Relaxed structures: In4Ga4SSe7

In In4Ga4SSe7, every In atom was replaced by Hg or Tl. Each began in the structure of In4Ga4SSe7, and the atoms and the lattice relaxed within its symmetry.

Hg4Ga4SSe7 (P3m1), unstable to distortion according to a learned potential, relaxed in PBE+D3(BJ) (VASP):
{"group": "P3m1", "cell": {"a": 3.714, "c": 32.995}, "sites": [["Ga", "1b", "1/3", "2/3", 0.0812], ["Ga", "1b", "1/3", "2/3", 0.1552], ["Ga", "1c", "2/3", "1/3", 0.8456], ["Ga", "1c", "2/3", "1/3", 0.9197], ["Hg", "1b", "1/3", "2/3", 0.5887], ["Hg", "1b", "1/3", "2/3", 0.6702], ["Hg", "1c", "2/3", "1/3", 0.3302], ["Hg", "1c", "2/3", "1/3", 0.4117], ["S", "1b", "1/3", "2/3", 0.9511], ["Se", "1b", "1/3", "2/3", 0.2797], ["Se", "1b", "1/3", "2/3", 0.47], ["Se", "1b", "1/3", "2/3", 0.8092], ["Se", "1c", "2/3", "1/3", 0.0447], ["Se", "1c", "2/3", "1/3", 0.1916], ["Se", "1c", "2/3", "1/3", 0.5304], ["Se", "1c", "2/3", "1/3", 0.7207]]}

Hg4Ga4SSe7 (P3m1), held on the lattice of In4Ga4SSe7, relaxed in r2SCAN+D3(BJ) (VASP):
{"group": "P3m1", "cell": {"a": 3.86, "c": 32.949}, "sites": [["Ga", "1b", "1/3", "2/3", 0.0858], ["Ga", "1b", "1/3", "2/3", 0.1601], ["Ga", "1c", "2/3", "1/3", 0.8404], ["Ga", "1c", "2/3", "1/3", 0.9149], ["Hg", "1b", "1/3", "2/3", 0.5805], ["Hg", "1b", "1/3", "2/3", 0.664], ["Hg", "1c", "2/3", "1/3", 0.3366], ["Hg", "1c", "2/3", "1/3", 0.4201], ["S", "1b", "1/3", "2/3", 0.9437], ["Se", "1b", "1/3", "2/3", 0.2953], ["Se", "1b", "1/3", "2/3", 0.4668], ["Se", "1b", "1/3", "2/3", 0.8067], ["Se", "1c", "2/3", "1/3", 0.052], ["Se", "1c", "2/3", "1/3", 0.1939], ["Se", "1c", "2/3", "1/3", 0.5339], ["Se", "1c", "2/3", "1/3", 0.7052]]}

Hg4Ga4SSe7 (P3m1), held on the lattice of In4Ga4SSe7, relaxed in PBE+D3(BJ) (VASP):
{"group": "P3m1", "cell": {"a": 3.875, "c": 32.621}, "sites": [["Ga", "1b", "1/3", "2/3", 0.0852], ["Ga", "1b", "1/3", "2/3", 0.1608], ["Ga", "1c", "2/3", "1/3", 0.8403], ["Ga", "1c", "2/3", "1/3", 0.9161], ["Hg", "1b", "1/3", "2/3", 0.5824], ["Hg", "1b", "1/3", "2/3", 0.667], ["Hg", "1c", "2/3", "1/3", 0.3331], ["Hg", "1c", "2/3", "1/3", 0.4177], ["S", "1b", "1/3", "2/3", 0.9457], ["Se", "1b", "1/3", "2/3", 0.2902], ["Se", "1b", "1/3", "2/3", 0.4683], ["Se", "1b", "1/3", "2/3", 0.8055], ["Se", "1c", "2/3", "1/3", 0.0502], ["Se", "1c", "2/3", "1/3", 0.1957], ["Se", "1c", "2/3", "1/3", 0.5319], ["Se", "1c", "2/3", "1/3", 0.7099]]}
